Relaxed structures: Pb3Si5

Shear strain was applied to Pb3Si5 between [11-20] and [1-100]. The strain is the decrease of the right angle between them, in hundredths of a radian. Only the atoms relaxed in the strained cells.

Pb3Si5 (P3m1), unstable to distortion according to a learned potential, relaxed in rev-vdW-DF2 (VASP):
{"group": "P3m1", "cell": {"a": 3.807, "c": 16.968}, "sites": [["Pb", "1a", 0, 0, 0.4112], ["Pb", "1a", 0, 0, 0.9717], ["Pb", "1c", "2/3", "1/3", 0.7836], ["Si", "1a", 0, 0, 0.1361], ["Si", "1a", 0, 0, 0.5729], ["Si", "1b", "1/3", "2/3", 0.184], ["Si", "1b", "1/3", "2/3", 0.3222], ["Si", "1c", "2/3", "1/3", 0.6183]]}

Pb3Si5 (P3m1), +1.5% shear strain between [11-20] and [1-100], relaxed in rev-vdW-DF2 (VASP):
8
Lattice="1.9283 3.3113 0 1.8788 -3.2828 0 0 0 -16.9761" pbc="T T T"
Pb 0.014 -0.001 -16.497
Pb 1.887 1.113 -13.301
Si 1.898 1.115 -10.496
Si 3.803 0.03 -9.727
Pb 3.805 0.028 -6.982
Si 1.912 -1.084 -5.468
Si 1.907 -1.086 -3.123
Si 0.002 -0.001 -2.311

Pb3Si5 (P3m1), +3% shear strain between [11-20] and [1-100], relaxed in rev-vdW-DF2 (VASP):
8
Lattice="1.953 3.3256 0 1.8541 -3.2685 0 0 0 -16.9761" pbc="T T T"
Pb 0.027 -0.001 -16.495
Pb 1.872 1.128 -13.303
Si 1.893 1.13 -10.498
Si 3.801 0.059 -9.73
Pb 3.801 0.057 -6.983
Si 1.92 -1.07 -5.465
Si 1.911 -1.073 -3.121
Si 0.003 -0.003 -2.309

Pb3Si5 (P3m1), +4.5% shear strain between [11-20] and [1-100], relaxed in rev-vdW-DF2 (VASP):
8
Lattice="1.9777 3.3399 0 1.8294 -3.2542 0 0 0 -16.9761" pbc="T T T"
Pb 0.041 -0.006 -16.492
Pb 1.856 1.144 -13.307
Si 1.888 1.149 -10.501
Si 3.798 0.092 -9.734
Pb 3.795 0.087 -6.985
Si 1.928 -1.055 -5.462
Si 1.916 -1.062 -3.118
Si 0.006 -0.005 -2.306
